Relaxed structures: BeSiSb2

Films of BeSiSb2 with (110) faces were cut to different thicknesses. Each has the bulk's composition, and bare surfaces. Indices refer to the conventional cell of the ordered crystal (I-42d). The in-plane lattice was held at the bulk's, and all atoms relaxed.

BeSiSb2 (I-42d), relaxed in PBEsol (VASP):
{"group": "I-42d", "cell": {"a": 5.789, "c": 11.586}, "sites": [["Be", "4a", 0, 0, 0], ["Sb", "8d", 0.226, 0.75, 0.125], ["Si", "4b", 0, 0, 0.5]]}

The (110) surface of BeSiSb2 (I-42d), 6.1 Å film, relaxed in r2SCAN (VASP):
12
Lattice="7.1318 0.0027 0 -2.3789 6.7234 0 0 0 17.2901" pbc="T T F"
Sb 1.083 4.158 6.295
Sb 5.936 0.864 6.409
Be -0.872 3.149 7.302
Si 1.405 6.443 7.287
Sb 4.429 4.221 8.486
Si 6.986 0.106 8.645
Be 1.917 3.688 8.645
Sb 2.253 1.142 8.804
Si -0.851 3.25 10.003
Be 1.494 6.496 9.988
Sb 5.921 0.842 10.881
Sb 1.195 4.317 10.995

The (110) surface of BeSiSb2 (I-42d), 6.1 Å film, relaxed in PBEsol (VASP):
12
Lattice="7.0936 0 0 -2.3686 6.6864 0 0 0 17.2901" pbc="T T F"
Sb 1.111 4.262 6.29
Sb 5.999 0.978 6.41
Si 1.474 6.543 7.33
Be -0.658 3.157 7.511
Sb 4.357 4.169 8.405
Si 6.947 0.104 8.645
Be 1.773 3.76 8.645
Sb 2.25 1.188 8.885
Be 1.529 6.252 9.779
Si -0.951 3.112 9.96
Sb 5.806 0.706 10.88
Sb 1.079 4.216 11

The (110) surface of BeSiSb2 (I-42d), 8.2 Å film, relaxed in r2SCAN (VASP):
16
Lattice="7.1318 0.0027 0 -2.3789 6.7234 0 0 0 19.3369" pbc="T T F"
Sb 1.178 4.133 6.292
Sb 5.977 0.852 6.368
Be -0.931 3.213 7.054
Si 1.356 6.499 7.057
Be 2.251 3.537 8.527
Si 7.03 0.064 8.605
Sb 4.609 4.191 8.562
Sb 2.297 1.054 8.741
Sb 1.108 4.416 10.596
Si 5.841 3.426 10.732
Be 3.441 0.175 10.81
Sb 5.798 0.829 10.774
Si 2.546 3.138 12.28
Be -2.12 6.575 12.283
Sb 2.367 0.772 13.045
Sb 4.787 4.214 12.969

The (110) surface of BeSiSb2 (I-42d), 8.2 Å film, relaxed in PBEsol (VASP):
16
Lattice="7.0936 0 0 -2.3686 6.6864 0 0 0 19.3369" pbc="T T F"
Sb 1.174 4.099 6.293
Sb 5.951 0.84 6.375
Be -0.908 3.177 7.097
Si 1.358 6.453 7.105
Be 2.217 3.538 8.52
Si 6.988 0.063 8.617
Sb 4.568 4.159 8.557
Sb 2.283 1.073 8.769
Sb 1.099 4.416 10.568
Si 5.804 3.407 10.72
Be 3.401 0.195 10.817
Sb 5.753 0.815 10.78
Si 2.542 3.11 12.232
Be -2.093 6.521 12.24
Sb 2.358 0.756 13.043
Sb 4.766 4.183 12.962

The (110) surface of BeSiSb2 (I-42d), 10.2 Å film, relaxed in r2SCAN (VASP):
20
Lattice="7.1318 0.0027 0 -2.3789 6.7234 0 0 0 21.3837" pbc="T T F"
Sb 1.198 4.089 6.26
Sb 5.997 0.834 6.413
Si 1.381 6.441 7.049
Be -0.918 3.211 7.051
Be 2.26 3.503 8.518
Sb 4.61 4.196 8.541
Si 7.047 0.063 8.655
Sb 2.323 1.03 8.699
Sb 1.153 4.33 10.56
Be 3.483 0.06 10.692
Si 5.851 3.429 10.692
Sb 5.812 0.833 10.824
Sb 2.181 0.83 12.685
Si 2.291 3.423 12.729
Sb 4.714 4.343 12.843
Be 6.961 0.066 12.866
Be -0.956 3.156 14.332
Si 1.519 6.637 14.335
Sb 1.214 4.155 14.97
Sb 6.054 0.871 15.123

The (110) surface of BeSiSb2 (I-42d), 10.2 Å film, relaxed in PBEsol (VASP):
20
Lattice="7.0936 0 0 -2.3686 6.6864 0 0 0 21.3837" pbc="T T F"
Sb 1.192 4.048 6.259
Sb 5.973 0.823 6.448
Be -0.897 3.181 7.104
Si 1.384 6.383 7.108
Be 2.231 3.503 8.498
Sb 4.57 4.173 8.541
Si 7.011 0.069 8.691
Sb 2.318 1.05 8.724
Sb 1.144 4.315 10.532
Be 3.458 0.063 10.692
Si 5.811 3.413 10.692
Sb 5.77 0.824 10.852
Sb 2.147 0.808 12.66
Si 2.269 3.398 12.692
Sb 4.68 4.328 12.843
Be 6.899 0.071 12.886
Be -0.935 3.126 14.28
Si 1.533 6.594 14.276
Sb 1.212 4.125 14.936
Sb 6.038 0.868 15.125

The (110) surface of BeSiSb2 (I-42d), 12.3 Å film, relaxed in r2SCAN (VASP):
24
Lattice="7.1318 0.0027 0 -2.3789 6.7234 0 0 0 23.4306" pbc="T T F"
Sb 1.206 4.081 6.274
Sb 6.015 0.833 6.404
Si 1.404 6.437 7.047
Be -0.91 3.204 7.067
Be 2.271 3.495 8.521
Si 7.085 0.057 8.632
Sb 4.622 4.189 8.57
Sb 2.352 1.027 8.69
Sb 1.147 4.331 10.548
Be 3.522 0.063 10.682
Si 5.853 3.419 10.729
Sb 5.84 0.821 10.785
Sb 2.274 0.82 12.645
Be 7.088 0.064 12.749
Si 2.287 3.418 12.702
Sb 4.713 4.333 12.882
Sb 5.918 1.028 14.74
Si 3.519 0.055 14.798
Be 5.837 3.496 14.909
Sb 1.056 4.188 14.861
Be 2.656 3.205 16.363
Si -2.162 6.436 16.383
Sb 2.449 0.831 17.026
Sb 4.772 4.082 17.157

The (110) surface of BeSiSb2 (I-42d), 12.3 Å film, relaxed in PBEsol (VASP):
24
Lattice="7.0936 0 0 -2.3686 6.6864 0 0 0 23.4306" pbc="T T F"
Sb 1.195 4.036 6.287
Sb 5.991 0.821 6.436
Be -0.895 3.17 7.13
Si 1.41 6.378 7.112
Be 2.242 3.496 8.515
Sb 4.582 4.165 8.587
Si 7.054 0.063 8.663
Sb 2.349 1.048 8.719
Sb 1.133 4.316 10.531
Be 3.504 0.064 10.675
Si 5.81 3.399 10.745
Sb 5.803 0.806 10.809
Sb 2.256 0.806 12.622
Si 2.263 3.399 12.686
Be 7.051 0.064 12.756
Sb 4.68 4.316 12.899
Sb 5.896 1.048 14.712
Si 3.507 0.063 14.767
Sb 1.035 4.165 14.844
Be 5.788 3.496 14.916
Be 2.651 3.17 16.3
Si -2.136 6.378 16.319
Sb 2.444 0.821 16.994
Sb 4.742 4.036 17.144
